Relaxed structures: GaB2P3

In GaB2P3, every P atom was replaced by As or Sb. Each began in the structure of GaB2P3, and the atoms and the lattice relaxed within its symmetry.

GaB2P3 (Imm2), relaxed in rVV10 (VASP):
{"group": "Imm2", "cell": {"a": 3.414, "b": 10.321, "c": 4.939}, "sites": [["B", "4d", 0, 0.3285, 0.9978], ["Ga", "2a", 0, 0, 0.9977], ["P", "2b", 0, 0.5, 0.8099], ["P", "4d", 0, 0.1863, 0.7235]]}

GaB2P3 (Imm2), relaxed in MS-PBEl (VASP):
{"group": "Imm2", "cell": {"a": 3.393, "b": 10.243, "c": 4.903}, "sites": [["B", "4d", 0, 0.3286, 0.998], ["Ga", "2a", 0, 0, 0.9981], ["P", "2b", 0, 0.5, 0.8072], ["P", "4d", 0, 0.1854, 0.7244]]}

GaB2As3 (Imm2), relaxed in PBEsol (Quantum ESPRESSO):
{"group": "Imm2", "cell": {"a": 3.551, "b": 10.725, "c": 5.121}, "sites": [["As", "2b", 0, 0.5, 0.8049], ["As", "4d", 0, 0.1847, 0.7253], ["B", "4d", 0, 0.3288, 0.9984], ["Ga", "2a", 0, 0, 0.9976]]}

GaB2As3 (Imm2), relaxed in rVV10 (VASP):
{"group": "Imm2", "cell": {"a": 3.615, "b": 10.905, "c": 5.209}, "sites": [["As", "2b", 0, 0.5, 0.8054], ["As", "4d", 0, 0.1848, 0.7252], ["B", "4d", 0, 0.3288, 0.9978], ["Ga", "2a", 0, 0, 0.9986]]}

GaB2As3 (Imm2), relaxed in MS-PBEl (VASP):
{"group": "Imm2", "cell": {"a": 3.57, "b": 10.788, "c": 5.143}, "sites": [["As", "2b", 0, 0.5, 0.1963], ["As", "4d", 0, 0.1841, 0.2743], ["B", "4d", 0, 0.3288, 0.0022], ["Ga", "2a", 0, 0, 0.0007]]}

GaB2Sb3 (Imm2), relaxed in PBEsol (Quantum ESPRESSO):
{"group": "Imm2", "cell": {"a": 3.862, "b": 11.674, "c": 5.556}, "sites": [["B", "4d", 0, 0.3291, 0.9992], ["Ga", "2a", 0, 0, 0.9967], ["Sb", "2b", 0, 0.5, 0.7999], ["Sb", "4d", 0, 0.1832, 0.7275]]}

GaB2Sb3 (Imm2), relaxed in rVV10 (VASP):
{"group": "Imm2", "cell": {"a": 3.945, "b": 11.902, "c": 5.663}, "sites": [["B", "4d", 0, 0.329, 0.9989], ["Ga", "2a", 0, 0, 0.9976], ["Sb", "2b", 0, 0.5, 0.7999], ["Sb", "4d", 0, 0.1832, 0.7274]]}

GaB2Sb3 (Imm2), relaxed in MS-PBEl (VASP):
{"group": "Imm2", "cell": {"a": 3.897, "b": 11.806, "c": 5.597}, "sites": [["B", "4d", 0, 0.3293, 0], ["Ga", "2a", 0, 0, 0.9944], ["Sb", "2b", 0, 0.5, 0.7978], ["Sb", "4d", 0, 0.1829, 0.7289]]}

GaB2As3 (Imm2), held on the lattice of GaB2P3, relaxed in PBEsol (Quantum ESPRESSO):
{"group": "Imm2", "cell": {"a": 3.37, "b": 10.197, "c": 4.879}, "sites": [["As", "2b", 0, 0.5, 0.8072], ["As", "4d", 0, 0.1858, 0.7243], ["B", "4d", 0, 0.3287, 0.0006], ["Ga", "2a", 0, 0, 0.9929]]}

GaB2As3 (Imm2), held on the lattice of GaB2P3, relaxed in rVV10 (VASP):
{"group": "Imm2", "cell": {"a": 3.414, "b": 10.321, "c": 4.94}, "sites": [["As", "2b", 0, 0.5, 0.1924], ["As", "4d", 0, 0.1859, 0.2759], ["B", "4d", 0, 0.3286, 0.9997], ["Ga", "2a", 0, 0, 0.0064]]}

GaB2As3 (Imm2), held on the lattice of GaB2P3, relaxed in MS-PBEl (VASP):
{"group": "Imm2", "cell": {"a": 3.393, "b": 10.244, "c": 4.904}, "sites": [["As", "2b", 0, 0.5, 0.8048], ["As", "4d", 0, 0.1851, 0.7253], ["B", "4d", 0, 0.3288, 0.0006], ["Ga", "2a", 0, 0, 0.9934]]}
